Crystal record: Rh2Co (P-3m1)

The starting structure is a calculated one from the Alexandria database (agm003196916).

How was it computed?
r2SCAN: meta-GGA DFT (our DFT code), gave the structure
HSE06: hybrid DFT (our DFT code), at the r2SCAN geometry
PBEsol: plane-wave DFT (our DFT code), relaxed for itself

Computing times, on virtual CPUs of a shared AMD EPYC server
Method | k-points | One run
r2SCAN (our DFT code) | 15×15×3 | 84 s on 1 CPU
r2SCAN (VASP) | 15×15×3 | not given
PBEsol (our DFT code) | 15×15×3 | 53 s on 1 CPU
mBEEF (VASP) | 15×15×3 | not given
r2SCAN+rVV10 (our DFT code) | 15×15×3 | 45 s on 1 CPU
HSE06 (our DFT code) | 14×14×3 | 42 s on 12 CPUs
PBEsol+DMFT (w2dynamics) | 14×14×4 | not given
One run is the wall time to compute the 6-atom cell from scratch, at fixed geometry with those k-points, plus any analysis of its bands, orbitals and charges, which differs between methods. DMFT's k-points and times are for primitive cells, which can have fewer atoms, and one run covers its bands and all the iterations of its loop.

r2SCAN tends to overstate a metal's moments. HSE06 tends to make a metal's bands too wide and its moments too large, so a GGA is often nearer to measurement. Bulk Rh2Co was computed with parallel spins. At its relaxed geometry under PBEsol, the lower of two antiparallel starts ends within 15 meV per magnetic atom, so the true order is left open. That test may not hold for r2SCAN, which finds much larger moments.

Where are the atoms?
data_Rh2Co
_symmetry_space_group_name_H-M 'P-3m1'
_symmetry_Int_Tables_number 164
_cell_length_a 2.652
_cell_length_b 2.652
_cell_length_c 12.763
_cell_angle_alpha 90
_cell_angle_beta 90
_cell_angle_gamma 120
loop_
_atom_site_label
_atom_site_fract_x
_atom_site_fract_y
_atom_site_fract_z
Co1 0.3333 0.6667 0.076
Rh1 0 0 0.2385
Rh2 0.6667 0.3333 0.4141

What is known of its stability?
At 0 K, PBEsol finds no imaginary vibration at the zone centre. In r2SCAN it is unstable against its elements.

What does the calculation predict?
Method | Formation energy (eV/atom) | Spin moment per atom (μB) | Volume per atom (Å³) | Bulk modulus (GPa)
r2SCAN | 0.039 | 0.76 | 12.96 | n/a
HSE06 | n/a | 0.89 | n/a | n/a
PBEsol | 0.060 | 0.60 | 12.65 | 269

It has no band gap in r2SCAN, and the states at the Fermi level are mainly Rh d and Co d. It has none in HSE06 either. Local-orbital PBEsol in the program CP2K has no result, as it failed a test of convergence. Dynamical mean-field theory (PBEsol+DMFT in w2dynamics; U = 7.3 eV and J = 0.88 eV on Co d; U = 4.5 eV and J = 0.67 eV on Rh d) describes the paramagnet at 600 K. Such results depend on U and J. The paramagnet is a metal whose quasiparticles are damped, so its mass enhancement is rough. It has a mass enhancement of 2.0 and unscreened d moments of up to 1.0 μB.